Relaxed structures: YNbO4

Hydrostatic pressure was applied to YNbO4. The atoms and the lattice relaxed at each pressure.

YNbO4 (I41/a), at 1.5 GPa, relaxed in r2SCAN (VASP):
{"group": "I4_1/a", "origin": 2, "cell": {"a": 5.184, "c": 10.927}, "sites": [["Nb", "4a", 0, 0.25, 0.125], ["O", "16f", 0.1792, 0.0007, 0.2154], ["Y", "4b", 0, 0.25, 0.625]]}

YNbO4 (I41/a), at 1.5 GPa, relaxed in PBEsol (VASP):
{"group": "I4_1/a", "origin": 2, "cell": {"a": 5.154, "c": 10.826}, "sites": [["Nb", "4a", 0, 0.25, 0.125], ["O", "16f", 0.182, 0.0013, 0.2166], ["Y", "4b", 0, 0.25, 0.625]]}

YNbO4 (I41/a), at 1.5 GPa, relaxed in HSE06 (VASP):
{"group": "I4_1/a", "origin": 2, "cell": {"a": 5.17, "c": 10.917}, "sites": [["Nb", "4a", 0, 0.25, 0.125], ["O", "16f", 0.1772, 0.0006, 0.2147], ["Y", "4b", 0, 0.25, 0.625]]}

YNbO4 (I41/a), at 3 GPa, relaxed in r2SCAN (VASP):
{"group": "I4_1/a", "origin": 2, "cell": {"a": 5.17, "c": 10.876}, "sites": [["Nb", "4a", 0, 0.25, 0.125], ["O", "16f", 0.1807, 0.0013, 0.216], ["Y", "4b", 0, 0.25, 0.625]]}

YNbO4 (I41/a), at 3 GPa, relaxed in PBEsol (VASP):
{"group": "I4_1/a", "origin": 2, "cell": {"a": 5.14, "c": 10.773}, "sites": [["Nb", "4a", 0, 0.25, 0.125], ["O", "16f", 0.1837, 0.002, 0.2173], ["Y", "4b", 0, 0.25, 0.625]]}

YNbO4 (I41/a), at 3 GPa, relaxed in HSE06 (VASP):
{"group": "I4_1/a", "origin": 2, "cell": {"a": 5.155, "c": 10.865}, "sites": [["Nb", "4a", 0, 0.25, 0.125], ["O", "16f", 0.1788, 0.0011, 0.2152], ["Y", "4b", 0, 0.25, 0.625]]}

YNbO4 (I41/a), at 6 GPa, relaxed in r2SCAN (VASP):
{"group": "I4_1/a", "origin": 2, "cell": {"a": 5.143, "c": 10.782}, "sites": [["Nb", "4a", 0, 0.25, 0.125], ["O", "16f", 0.1836, 0.0024, 0.2171], ["Y", "4b", 0, 0.25, 0.625]]}

YNbO4 (I41/a), at 6 GPa, relaxed in PBEsol (VASP):
{"group": "I4_1/a", "origin": 2, "cell": {"a": 5.113, "c": 10.672}, "sites": [["Nb", "4a", 0, 0.25, 0.125], ["O", "16f", 0.1869, 0.0033, 0.2185], ["Y", "4b", 0, 0.25, 0.625]]}

YNbO4 (I41/a), at 6 GPa, relaxed in HSE06 (VASP):
{"group": "I4_1/a", "origin": 2, "cell": {"a": 5.128, "c": 10.766}, "sites": [["Nb", "4a", 0, 0.25, 0.125], ["O", "16f", 0.1818, 0.0023, 0.2164], ["Y", "4b", 0, 0.25, 0.625]]}
